Magnetic moments of Eu3Ni7BC (P63/mmc)

The starting structure is that of Tb3Ni7B2 (P63/mmc), with Tb replaced by Eu, and the B on one of its sites replaced by C.

Method
VASP relaxed the atoms and the lattice in PBE+U, with PBE PAW potentials (B, C, Ni_pv, Eu), a 520 eV cutoff, Gaussian smearing of 0.1 eV, U = 6 eV on Eu f and 6×6×2 k-points along the computed cell's own vectors. The spins are collinear and spin–orbit coupling is left out, so no moment has an orbital part. An atom's moment is the part within a sphere round it, so the atoms' moments needn't add up to the cell's. In a test, a search of spin orders like the one below ended with antiparallel spins for three in four known antiferromagnets, and with parallel ones for seven in eight ferromagnets.

Computing times, on virtual CPUs of a shared Intel Xeon server
Method | k-points | Work | Runs | Total CPU time
PBE+U (VASP) | 6×6×2 | 1 cell of 24 atoms, relaxed | 4 | 62 h
A total includes any relaxation, mostly from another method's geometry, and further runs for band edges, spin states, other properties or references, whose cells and meshes can differ.

The PBE+U formation energy is against the pure elements, each relaxed by the same method, and has no fitted corrections. In a test on known compounds, such values lay typically 0.05 eV per atom from measured enthalpies, and over 0.18 in one case of ten. It doesn't show whether the crystal is stable against other compounds.

Structure
The crystal is hexagonal (P63/mmc). Its 24-atom cell in JSON:
{"lattice_angstrom": [[5.2319, 0.0, 0.0], [-2.6159, 4.5309, 0.0], [0.0, 0.0, 14.3108]], "species": ["B", "B", "C", "C", "Ni", "Ni", "Ni", "Ni", "Ni", "Ni", "Ni", "Ni", "Ni", "Ni", "Ni", "Ni", "Ni", "Ni", "Eu", "Eu", "Eu", "Eu", "Eu", "Eu"], "fractional": [[0.0, 0.0, 0.25], [0.0, 0.0, 0.75], [0.3333, 0.6667, 0.25], [0.6667, 0.3333, 0.75], [0.1669, 0.8331, 0.342], [0.1669, 0.3338, 0.342], [0.6662, 0.8331, 0.342], [0.8331, 0.1669, 0.658], [0.8331, 0.6662, 0.658], [0.3338, 0.1669, 0.658], [0.8331, 0.1669, 0.842], [0.8331, 0.6662, 0.842], [0.3338, 0.1669, 0.842], [0.1669, 0.8331, 0.158], [0.1669, 0.3338, 0.158], [0.6662, 0.8331, 0.158], [0.0, 0.0, 0.5], [0.0, 0.0, 0.0], [0.3333, 0.6667, 0.9677], [0.6667, 0.3333, 0.0323], [0.6667, 0.3333, 0.4677], [0.3333, 0.6667, 0.5323], [0.3333, 0.6667, 0.75], [0.6667, 0.3333, 0.25]]}

Spin moments in μB, in the same order of atoms:
PBE+U: 0.00 0.00 −0.02 −0.02 −0.07 −0.07 −0.07 −0.07 −0.07 −0.07 −0.07 −0.07 −0.07 −0.07 −0.07 −0.07 −0.12 −0.12 6.77 6.77 6.77 6.77 6.73 6.73

Results
Net spin moment of the 24-atom cell: PBE+U gives 42.20 μB
Formation energy: PBE+U gives −0.156 eV/atom
Volume: PBE+U gives 14.14 Å³ per atom

In PBE+U the state given has parallel spins, and no gap or one of under 0.1 eV. Its spins started with sizes of 1.5 μB on Ni and 7 μB on Eu. The crystal was first relaxed from a start with the spin of Eu opposed to those of the 3d metals, and two other patterns of signs were then tried at that geometry. The first state is the one given. The nearest other had antiparallel spins that cancel, and lay 30 meV per atom of Eu above it. An order that wasn't tried may lie lower. The relaxation kept the symmetry of the atoms and their starting spins. Any distortions of under 0.02 Å were then averaged out.